Crystal record: Zr2CuAl2 (P4/mbm)

Zr2CuAl2 was derived from Zr2AuAl2 (P4/mbm) by replacing Au by Cu.

Structure relaxed by r2SCAN in our DFT code. Also run on that structure: the hybrid HSE06 (our DFT code). Relaxed separately: PBEsol (our DFT code) and the machine-learned potential PET-OMat-S.

Computing times, on virtual CPUs of a shared AMD EPYC server
Method | k-points | One run
r2SCAN (our DFT code) | 5×5×8 | 32 s on 1 CPU
PBEsol (our DFT code) | 5×5×8 | 20 s on 1 CPU
r2SCAN+rVV10 (VASP) | 5×5×8 | not given
HSE06 (our DFT code) | 5×5×8 | 46 s on 6 CPUs
HISS (our DFT code) | 5×5×8 | 44 s on 6 CPUs
PET-OMat-S | n/a | under 1 s on 1 CPU
One run is the wall time to compute the 10-atom cell from scratch, at fixed geometry with those k-points, plus any analysis of its bands, orbitals and charges, which differs between methods.

HSE06 tends to make a metal's bands too wide and its moments too large, so a GGA is often nearer to measurement. The density of states is a broadened average over interpolated bands, and can be 20% or more from the value at the Fermi level itself.

data_Zr2CuAl2
_symmetry_space_group_name_H-M 'P4/mbm'
_symmetry_Int_Tables_number 127
_cell_length_a 6.435
_cell_length_b 6.435
_cell_length_c 4.363
_cell_angle_alpha 90
_cell_angle_beta 90
_cell_angle_gamma 90
loop_
_atom_site_label
_atom_site_fract_x
_atom_site_fract_y
_atom_site_fract_z
Al1 0.1417 0.3583 0.5
Zr1 0.3348 0.1652 0
Cu1 0 0 0.5

Method | Formation energy (eV/atom) | Volume per atom (Å³) | Density of states at E_F (states/eV per atom) | Highest phonon at Γ (cm⁻¹)
r2SCAN | −0.414 | 18.07 | 0.44 | n/a
HSE06 | n/a | n/a | 0.37 | n/a
PBEsol | −0.371 | 17.72 | 0.49 | 392
PET-OMat-S | −0.372 | 18.24 | n/a | 385

It has no band gap in r2SCAN, and the states at the Fermi level are mainly Zr d. It has none in HSE06 or HISS either.

At 0 K, PBEsol finds it unstable against strain.